Relaxed structures: CsTe

In CsTe, a fraction x of the Cs atoms was replaced by Rb. Every composition used one cell of 8 atoms with 4 of these sites, and the atoms and the lattice relaxed.

CsTe (Pbam), relaxed in SCAN+rVV10 (VASP):
{"group": "Pbam", "cell": {"a": 6.103, "b": 11.58, "c": 5.006}, "sites": [["Cs", "4g", 0.1641, 0.1377, 0], ["Te", "4h", 0.137, 0.4025, 0.5]]}

CsTe (Pbam), relaxed in LDA (SIESTA):
{"group": "Pbam", "cell": {"a": 5.828, "b": 11.075, "c": 4.945}, "sites": [["Cs", "4g", 0.1669, 0.1363, 0], ["Te", "4h", 0.1438, 0.3961, 0.5]]}

Cs3RbTe4 (Pm), relaxed in PBEsol (our DFT code):
{"group": "Pm", "cell": {"a": 5.98, "b": 4.948, "c": 11.23, "beta": 91.0}, "sites": [["Cs", "1a", 0.1774, 0, 0.8659], ["Cs", "1a", 0.3228, 0, 0.363], ["Cs", "1a", 0.6637, 0, 0.6362], ["Rb", "1a", 0.8283, 0, 0.1362], ["Te", "1b", 0.1277, 0.5, 0.5962], ["Te", "1b", 0.3803, 0.5, 0.1048], ["Te", "1b", 0.6544, 0.5, 0.9047], ["Te", "1b", 0.8454, 0.5, 0.3929]]}

CsRbTe2 (Pmc21), relaxed in PBEsol (our DFT code):
{"group": "Pmc2_1", "cell": {"a": 4.934, "b": 5.949, "c": 11.034}, "sites": [["Cs", "2a", 0, 0.4368, 0.3661], ["Rb", "2a", 0, 0.0833, 0.6352], ["Te", "2b", 0.5, 0.0798, 0.8955], ["Te", "2b", 0.5, 0.357, 0.1032]]}

CsRbTe2 (Pmc21), relaxed in SCAN+rVV10 (VASP):
{"group": "Pmc2_1", "cell": {"a": 4.952, "b": 5.998, "c": 11.263}, "sites": [["Cs", "2a", 0, 0.4268, 0.3641], ["Rb", "2a", 0, 0.0846, 0.6362], ["Te", "2b", 0.5, 0.0903, 0.8985], ["Te", "2b", 0.5, 0.3672, 0.1012]]}

CsRbTe2 (Pmc21), relaxed in LDA (SIESTA) (doubtful: it relaxed to a cell whose proportions differ from the given one's by over 8%):
{"group": "Pmc2_1", "cell": {"a": 4.968, "b": 5.875, "c": 10.383}, "sites": [["Cs", "2a", 0, 0.4864, 0.3728], ["Rb", "2a", 0, 0.1008, 0.628], ["Te", "2b", 0.5, 0.0159, 0.8794], ["Te", "2b", 0.5, 0.3143, 0.1199]]}

CsRb3Te4 (Pm), relaxed in PBEsol (our DFT code):
{"group": "Pm", "cell": {"a": 5.83, "b": 4.888, "c": 11.002, "beta": 90.61}, "sites": [["Cs", "1a", 0.1761, 0, 0.1346], ["Rb", "1a", 0.3187, 0, 0.6338], ["Rb", "1a", 0.6719, 0, 0.3671], ["Rb", "1a", 0.8317, 0, 0.8641], ["Te", "1b", 0.1293, 0.5, 0.4023], ["Te", "1b", 0.3711, 0.5, 0.8898], ["Te", "1b", 0.6565, 0.5, 0.0992], ["Te", "1b", 0.8447, 0.5, 0.6091]]}

RbTe (Pbam), relaxed in SCAN+rVV10 (VASP):
{"group": "Pbam", "cell": {"a": 5.789, "b": 11.048, "c": 4.86}, "sites": [["Rb", "4g", 0.169, 0.1343, 0], ["Te", "4h", 0.1433, 0.3958, 0.5]]}

RbTe (Pbam), relaxed in LDA (SIESTA):
{"group": "Pbam", "cell": {"a": 5.531, "b": 10.639, "c": 4.819}, "sites": [["Rb", "4g", 0.1733, 0.1322, 0], ["Te", "4h", 0.1518, 0.389, 0.5]]}
